Monoclinic Ba2Mg3Hf2Co2 from first principles

Ba2Mg3Hf2Co2 was derived from Ba2Mg3Zr2Co2 (P2/m; itself made from Mg3Sm4Co2 by substitution) by replacing Zr by Hf.

How was it computed?
PBE: plane-wave DFT (VASP), gave the structure
PET-OMat-S: machine-learned potential, relaxed for itself

Computing times, on virtual CPUs of a shared server
Method | k-points | One run
PBE (VASP) | 5×9×5 | 2.4 min on 4 CPUs
r2SCAN (VASP) | 5×9×5 | 8.3 min on 6 CPUs
PET-OMat-S | n/a | under 1 s on 1 CPU
One run is the wall time to compute the 9-atom cell from scratch, at fixed geometry with those k-points, plus any analysis of its bands, orbitals and charges, which differs between methods.

The density of states is a broadened average over interpolated bands, and can be 20% or more from the value at the Fermi level itself. The properties listed below are for a state with no moment on Co.

Where are the atoms?
{"space_group": "P2/m (No. 10)", "abc_angstrom": [8.191, 3.703, 8.248], "angles": [90, 114.99, 90], "sites": [["Mg", "2m", 0.1917, 0, 0.4973], ["Mg", "1a", 0, 0, 0], ["Co", "2m", 0.6605, 0, 0.1037], ["Hf", "2n", 0.1226, 0.5, 0.7591], ["Ba", "2n", 0.4074, 0.5, 0.2349]]}

What does the calculation predict?
Property | Method and value
Formation energy (eV/atom) | PBE gives 0.139, PET-OMat-S gives 0.144
Volume per atom (Å³) | PBE gives 25.19, PET-OMat-S gives 25.10
Bulk modulus (GPa) | PET-OMat-S gives 40
Density of states within 0.4 eV of E_F (states/eV per atom) | PBE gives 0.83

It has no band gap in PBE, and the states at the Fermi level are mainly Co d and Hf d.

What is known of its stability?
At 0 K, PET-OMat-S finds no imaginary vibration in a supercell of 18 atoms. In PBE it is unstable against its elements.